Relaxed structures: Co2SbAsS2

Films of Co2SbAsS2 with (001) faces were cut to different thicknesses. Each has the bulk's composition, and bare surfaces. The in-plane lattice was held at the bulk's, and all atoms relaxed.

The (001) surface of Co2SbAsS2 (P21), 5.7 Å film, relaxed in PBE (Quantum ESPRESSO):
12
Lattice="5.7244 0 0 0 5.7286 0 0 0 17.3157" pbc="T T F"
Sb 5.062 1.91 6.544
S 3.749 5.004 6.818
Co 2.941 3.044 7.357
S 0.878 3.67 7.547
As 2.195 0.809 7.791
Co 0.009 5.613 8.009
Co 5.545 2.749 9.306
As 3.359 3.673 9.525
S 4.676 0.805 9.769
Co 2.613 0.18 9.958
S 1.805 2.14 10.498
Sb 0.492 4.775 10.772

The (001) surface of Co2SbAsS2 (P21), 11.5 Å film, relaxed in PBE (Quantum ESPRESSO):
24
Lattice="5.7244 0 0 0 5.7286 0 0 0 23.0415" pbc="T T F"
Sb 4.854 1.955 6.405
S 3.541 4.889 6.796
Co 2.733 2.929 7.376
Co 5.56 5.595 7.554
S 0.636 3.512 7.812
As 2.082 0.687 7.907
S 4.903 0.82 9.362
As 3.47 3.659 9.428
Co 5.65 2.837 9.927
Co 2.864 0.157 10.129
S 2.053 2.256 10.734
Sb 0.609 5.076 10.794
Sb 4.86 2.212 12.247
S 3.416 5.12 12.307
Co 2.604 3.022 12.913
Co 5.543 5.702 13.115
As 1.999 0.795 13.613
S 0.566 3.684 13.68
As 3.387 3.551 15.134
S 4.832 0.648 15.229
Co 5.633 2.73 15.487
Co 2.735 0.064 15.665
S 1.928 2.025 16.246
Sb 0.614 4.819 16.636

The (001) surface of Co2SbAsS2 (P21), 17.2 Å film, relaxed in PBE (Quantum ESPRESSO):
36
Lattice="5.7244 0 0 0 5.7286 0 0 0 28.7672" pbc="T T F"
Sb 4.849 1.93 6.401
S 3.538 4.862 6.796
Co 2.73 2.902 7.38
Co 5.558 5.569 7.546
S 0.633 3.487 7.812
As 2.079 0.661 7.905
S 4.903 0.791 9.354
As 3.466 3.635 9.429
Co 5.646 2.814 9.922
Co 2.86 0.132 10.127
S 2.049 2.224 10.746
Sb 0.609 5.053 10.792
Sb 4.854 2.191 12.223
S 3.4 5.107 12.319
Co 2.595 2.988 12.925
Co 5.531 5.687 13.088
As 2.001 0.76 13.663
S 0.549 3.63 13.677
S 4.835 0.766 15.09
As 3.382 3.624 15.104
Co 5.576 2.823 15.679
Co 2.789 0.123 15.843
S 1.983 2.242 16.448
Sb 0.529 5.055 16.544
Sb 4.774 2.189 17.975
S 3.334 5.089 18.021
Co 2.523 2.997 18.641
Co 5.462 5.678 18.845
As 1.917 0.77 19.338
S 0.481 3.655 19.413
As 3.304 3.526 20.862
S 4.751 0.622 20.955
Co 5.55 2.704 21.222
Co 2.654 0.038 21.387
S 1.845 1.998 21.972
Sb 0.534 4.794 22.366
